Relaxed structures: Al3As2Sb

In Al3As2Sb, every Al atom was replaced by B or Ga. Each began in the structure of Al3As2Sb, and the atoms and the lattice relaxed within its symmetry.

Al3As2Sb (P3m1), relaxed in LDA (GPAW):
{"group": "P3m1", "cell": {"a": 4.094, "c": 10.046}, "sites": [["Al", "1a", 0, 0, 0.0139], ["Al", "1b", "1/3", "2/3", 0.6519], ["Al", "1c", "2/3", "1/3", 0.3333], ["As", "1b", "1/3", "2/3", 0.4088], ["As", "1c", "2/3", "1/3", 0.0898], ["Sb", "1a", 0, 0, 0.7523]]}

Al3As2Sb (P3m1), relaxed in SCAN (GPAW):
{"group": "P3m1", "cell": {"a": 4.125, "c": 10.124}, "sites": [["Al", "1a", 0, 0, 0.0137], ["Al", "1b", "1/3", "2/3", 0.6521], ["Al", "1c", "2/3", "1/3", 0.3333], ["As", "1b", "1/3", "2/3", 0.4091], ["As", "1c", "2/3", "1/3", 0.0899], ["Sb", "1a", 0, 0, 0.7519]]}

Al3As2Sb (P3m1), relaxed in SCAN+rVV10 (VASP):
{"group": "P3m1", "cell": {"a": 4.121, "c": 10.119}, "sites": [["Al", "1a", 0, 0, 0.0147], ["Al", "1b", "1/3", "2/3", 0.6511], ["Al", "1c", "2/3", "1/3", 0.3331], ["As", "1b", "1/3", "2/3", 0.4086], ["As", "1c", "2/3", "1/3", 0.0901], ["Sb", "1a", 0, 0, 0.7523]]}

B3As2Sb (P3m1), relaxed in SCAN (GPAW):
{"group": "P3m1", "cell": {"a": 3.491, "c": 8.562}, "sites": [["As", "1b", "1/3", "2/3", 0.4117], ["As", "1c", "2/3", "1/3", 0.0914], ["B", "1a", 0, 0, 0.0139], ["B", "1b", "1/3", "2/3", 0.6514], ["B", "1c", "2/3", "1/3", 0.3333], ["Sb", "1a", 0, 0, 0.7483]]}

B3As2Sb (P3m1), relaxed in SCAN+rVV10 (VASP):
{"group": "P3m1", "cell": {"a": 3.493, "c": 8.57}, "sites": [["As", "1b", "1/3", "2/3", 0.4114], ["As", "1c", "2/3", "1/3", 0.092], ["B", "1a", 0, 0, 0.0148], ["B", "1b", "1/3", "2/3", 0.6503], ["B", "1c", "2/3", "1/3", 0.3332], ["Sb", "1a", 0, 0, 0.7484]]}

Ga3As2Sb (P3m1), relaxed in LDA (GPAW):
{"group": "P3m1", "cell": {"a": 4.085, "c": 10.007}, "sites": [["As", "1b", "1/3", "2/3", 0.4103], ["As", "1c", "2/3", "1/3", 0.0893], ["Ga", "1a", 0, 0, 0.0121], ["Ga", "1b", "1/3", "2/3", 0.6536], ["Ga", "1c", "2/3", "1/3", 0.3337], ["Sb", "1a", 0, 0, 0.7509]]}

Ga3As2Sb (P3m1), relaxed in SCAN (GPAW):
{"group": "P3m1", "cell": {"a": 4.117, "c": 10.092}, "sites": [["As", "1b", "1/3", "2/3", 0.4106], ["As", "1c", "2/3", "1/3", 0.0895], ["Ga", "1a", 0, 0, 0.012], ["Ga", "1b", "1/3", "2/3", 0.6535], ["Ga", "1c", "2/3", "1/3", 0.3337], ["Sb", "1a", 0, 0, 0.7507]]}

Ga3As2Sb (P3m1), relaxed in SCAN+rVV10 (VASP):
{"group": "P3m1", "cell": {"a": 4.107, "c": 10.088}, "sites": [["As", "1b", "1/3", "2/3", 0.4105], ["As", "1c", "2/3", "1/3", 0.0899], ["Ga", "1a", 0, 0, 0.0129], ["Ga", "1b", "1/3", "2/3", 0.6527], ["Ga", "1c", "2/3", "1/3", 0.3329], ["Sb", "1a", 0, 0, 0.7512]]}

Ga3As2Sb (P3m1), held on the lattice of Al3As2Sb, relaxed in r2SCAN (VASP):
{"group": "P3m1", "cell": {"a": 4.132, "c": 10.146}, "sites": [["As", "1b", "1/3", "2/3", 0.4104], ["As", "1c", "2/3", "1/3", 0.0901], ["Ga", "1a", 0, 0, 0.0129], ["Ga", "1b", "1/3", "2/3", 0.6525], ["Ga", "1c", "2/3", "1/3", 0.3335], ["Sb", "1a", 0, 0, 0.7505]]}

Ga3As2Sb (P3m1), held on the lattice of Al3As2Sb, relaxed in PBEsol (VASP):
{"group": "P3m1", "cell": {"a": 4.131, "c": 10.14}, "sites": [["As", "1b", "1/3", "2/3", 0.4104], ["As", "1c", "2/3", "1/3", 0.0899], ["Ga", "1a", 0, 0, 0.0128], ["Ga", "1b", "1/3", "2/3", 0.6526], ["Ga", "1c", "2/3", "1/3", 0.3336], ["Sb", "1a", 0, 0, 0.7507]]}

Ga3As2Sb (P3m1), held on the lattice of Al3As2Sb, relaxed in LDA (GPAW):
{"group": "P3m1", "cell": {"a": 4.094, "c": 10.046}, "sites": [["As", "1b", "1/3", "2/3", 0.4105], ["As", "1c", "2/3", "1/3", 0.0895], ["Ga", "1a", 0, 0, 0.012], ["Ga", "1b", "1/3", "2/3", 0.6536], ["Ga", "1c", "2/3", "1/3", 0.3336], ["Sb", "1a", 0, 0, 0.7509]]}

Ga3As2Sb (P3m1), held on the lattice of Al3As2Sb, relaxed in SCAN (GPAW):
{"group": "P3m1", "cell": {"a": 4.125, "c": 10.124}, "sites": [["As", "1b", "1/3", "2/3", 0.4107], ["As", "1c", "2/3", "1/3", 0.0896], ["Ga", "1a", 0, 0, 0.012], ["Ga", "1b", "1/3", "2/3", 0.6535], ["Ga", "1c", "2/3", "1/3", 0.3336], ["Sb", "1a", 0, 0, 0.7506]]}

Ga3As2Sb (P3m1), held on the lattice of Al3As2Sb, relaxed in SCAN+rVV10 (VASP):
{"group": "P3m1", "cell": {"a": 4.12, "c": 10.118}, "sites": [["As", "1b", "1/3", "2/3", 0.4105], ["As", "1c", "2/3", "1/3", 0.0902], ["Ga", "1a", 0, 0, 0.0126], ["Ga", "1b", "1/3", "2/3", 0.6523], ["Ga", "1c", "2/3", "1/3", 0.3339], ["Sb", "1a", 0, 0, 0.7505]]}
